Relaxed structures: Ti4Al3

In Ti4Al3, a fraction x of the Al atoms was replaced by Ga. Every composition used one cell of 14 atoms with 6 of these sites, and the atoms and the lattice relaxed.

Ti4Al3 (Cmmm), relaxed in r2SCAN:
{"group": "Cmmm", "cell": {"a": 5.148, "b": 8.91, "c": 4.935}, "sites": [["Al", "2c", 0, 0.5, 0.5], ["Al", "4f", 0.25, 0.25, 0.5], ["Ti", "4i", 0, 0.3332, 0], ["Ti", "4k", 0, 0, 0.2297]]}

Ti4Al3 (Cmmm), relaxed in PBEsol:
{"group": "Cmmm", "cell": {"a": 5.13, "b": 8.882, "c": 4.884}, "sites": [["Al", "2c", 0, 0.5, 0.5], ["Al", "4f", 0.25, 0.25, 0.5], ["Ti", "4i", 0, 0.3333, 0], ["Ti", "4k", 0, 0, 0.2294]]}

Ti4Al3 (Cmmm), relaxed in HSE06:
{"group": "Cmmm", "cell": {"a": 5.135, "b": 8.887, "c": 4.928}, "sites": [["Al", "2c", 0, 0.5, 0.5], ["Al", "4f", 0.25, 0.25, 0.5], ["Ti", "4i", 0, 0.3332, 0], ["Ti", "4k", 0, 0, 0.2294]]}

Ti8Al5Ga (Immm), relaxed in PBEsol:
{"group": "Immm", "cell": {"a": 5.118, "b": 8.844, "c": 9.75}, "sites": [["Al", "2b", 0, 0.5, 0.5], ["Al", "8n", 0.25, 0.249, 0.5], ["Ga", "2d", 0, 0.5, 0], ["Ti", "4i", 0, 0, 0.1351], ["Ti", "4i", 0, 0, 0.365], ["Ti", "8l", 0, 0.3328, 0.2498]]}

Ti8Al5Ga (Immm), relaxed in HSE06:
{"group": "Immm", "cell": {"a": 5.126, "b": 8.858, "c": 9.842}, "sites": [["Al", "2b", 0, 0.5, 0.5], ["Al", "8n", 0.25, 0.2493, 0.5], ["Ga", "2d", 0, 0.5, 0], ["Ti", "4i", 0, 0, 0.1353], ["Ti", "4i", 0, 0, 0.3652], ["Ti", "8l", 0, 0.3324, 0.2499]]}

Ti8Al3Ga3 (C2/m), relaxed in PBEsol:
{"group": "C2/m", "cell": {"a": 10.173, "b": 9.705, "c": 5.082, "beta": 119.97}, "sites": [["Al", "2c", 0, 0, 0.5], ["Al", "4i", 0.2493, 0.5, 0.9981], ["Ga", "2d", 0, 0.5, 0.5], ["Ga", "4i", 0.2494, 0, 0.5007], ["Ti", "4g", 0, 0.135, 0], ["Ti", "4g", 0, 0.3658, 0], ["Ti", "8j", 0.1668, 0.2504, 0.6678]]}

Ti8Al3Ga3 (C2/m), relaxed in HSE06:
{"group": "C2/m", "cell": {"a": 10.201, "b": 9.804, "c": 5.098, "beta": 119.97}, "sites": [["Al", "2c", 0, 0, 0.5], ["Al", "4i", 0.2496, 0.5, 0.9986], ["Ga", "2d", 0, 0.5, 0.5], ["Ga", "4i", 0.2493, 0, 0.5005], ["Ti", "4g", 0, 0.1351, 0], ["Ti", "4g", 0, 0.366, 0], ["Ti", "8j", 0.1668, 0.2503, 0.6687]]}

Ti8AlGa5 (C2/m), relaxed in PBEsol:
{"group": "C2/m", "cell": {"a": 10.135, "b": 9.643, "c": 5.069, "beta": 119.93}, "sites": [["Al", "2c", 0, 0, 0.5], ["Ga", "2a", 0, 0, 0], ["Ga", "2b", 0, 0.5, 0], ["Ga", "2d", 0, 0.5, 0.5], ["Ga", "4i", 0.2494, 0, 0.5009], ["Ti", "8j", 0.0831, 0.2508, 0.3334], ["Ti", "8j", 0.2493, 0.366, 0.9989]]}

Ti8AlGa5 (C2/m), relaxed in HSE06:
{"group": "C2/m", "cell": {"a": 10.178, "b": 9.745, "c": 5.091, "beta": 119.95}, "sites": [["Al", "2c", 0, 0, 0.5], ["Ga", "2a", 0, 0, 0], ["Ga", "2b", 0, 0.5, 0], ["Ga", "2d", 0, 0.5, 0.5], ["Ga", "4i", 0.2494, 0, 0.5011], ["Ti", "8j", 0.0829, 0.2506, 0.3336], ["Ti", "8j", 0.2496, 0.3659, 0.9996]]}

Ti4Ga3 (Cmmm), relaxed in r2SCAN:
{"group": "Cmmm", "cell": {"a": 5.093, "b": 8.813, "c": 4.856}, "sites": [["Ga", "2c", 0, 0.5, 0.5], ["Ga", "4f", 0.25, 0.25, 0.5], ["Ti", "4i", 0, 0.3331, 0], ["Ti", "4k", 0, 0, 0.2327]]}

Ti4Ga3 (Cmmm), relaxed in PBEsol:
{"group": "Cmmm", "cell": {"a": 5.067, "b": 8.771, "c": 4.806}, "sites": [["Ga", "2c", 0, 0.5, 0.5], ["Ga", "4f", 0.25, 0.25, 0.5], ["Ti", "4i", 0, 0.3332, 0], ["Ti", "4k", 0, 0, 0.2324]]}

Ti4Ga3 (Cmmm), relaxed in HSE06:
{"group": "Cmmm", "cell": {"a": 5.092, "b": 8.811, "c": 4.857}, "sites": [["Ga", "2c", 0, 0.5, 0.5], ["Ga", "4f", 0.25, 0.25, 0.5], ["Ti", "4i", 0, 0.3331, 0], ["Ti", "4k", 0, 0, 0.2322]]}
